Crystal record: La6Zn4AlGa (I4/mmm)

La6Zn4AlGa was derived from La3Zn2Ga (P4/mmm) by replacing 50% of the Ga by Al in an ordered pattern.

How was it computed?
Our DFT code relaxed the cell in r2SCAN, with our DFT code's soft PAW datasets, plane waves to 500 eV, Gaussian smearing of 0.1 eV. A copy was also relaxed with the hybrid HSE06 (our DFT code) and PBEsol (our DFT code).

Computing times, on virtual CPUs of a shared AMD EPYC server
Method | k-points | One run
r2SCAN (our DFT code) | 6×6×6 | 1.7 min on 1 CPU
PBEsol (our DFT code) | 6×6×6 | 60 s on 1 CPU
r2SCAN+SOC (our DFT code) | 6×6×6 | 85 s on 4 CPUs
SCAN+rVV10 (VASP) | 6×6×6 | not given
HSE06 (our DFT code) | 6×6×6 | 76 s on 12 CPUs
One run is the wall time to compute the 12-atom cell from scratch, at fixed geometry with those k-points, plus any analysis of its bands, orbitals and charges, which differs between methods.

HSE06 tends to make a metal's bands too wide and its moments too large, so a GGA is often nearer to measurement. The density of states is a broadened average over interpolated bands, and can be 20% or more from the value at the Fermi level itself.

Where are the atoms?
The crystal is tetragonal, I4/mmm (No. 139), with a = 5.282 Å, c = 23.002 Å. Its sites are Zn 4e (0, 0, 0.3316), 4e (0, 0, 0.1691); Al 2b (0, 0, 1/2); Ga 2a (0, 0, 0); La 4d (0, 1/2, 1/4), 8g (0, 1/2, 0.0844).

What does the calculation predict?
Property | Method and value
Formation energy (eV/atom) | r2SCAN gives −0.380, HSE06 gives −0.398, PBEsol gives −0.328
Volume per atom (Å³) | r2SCAN gives 26.74, HSE06 gives 27.14, PBEsol gives 25.35
Bulk modulus (GPa) | PBEsol gives 53
Density of states within 0.4 eV of E_F (states/eV per atom) | r2SCAN gives 0.87, HSE06 gives 0.76, PBEsol gives 0.89
Shear modulus (GPa) | PBEsol gives 26

It has no band gap in r2SCAN, and the states at the Fermi level are mainly La d. It has none in HSE06 either. PBEsol in the program GPAW has no result, as it didn't converge within the allowed steps. The machine-learned potential PET-OMAD-S has no result, as it relaxes the crystal to another structure.

What is known of its stability?
At 0 K, r2SCAN finds a vibration that is very soft or unstable, though PBEsol finds no imaginary vibration at the zone centre.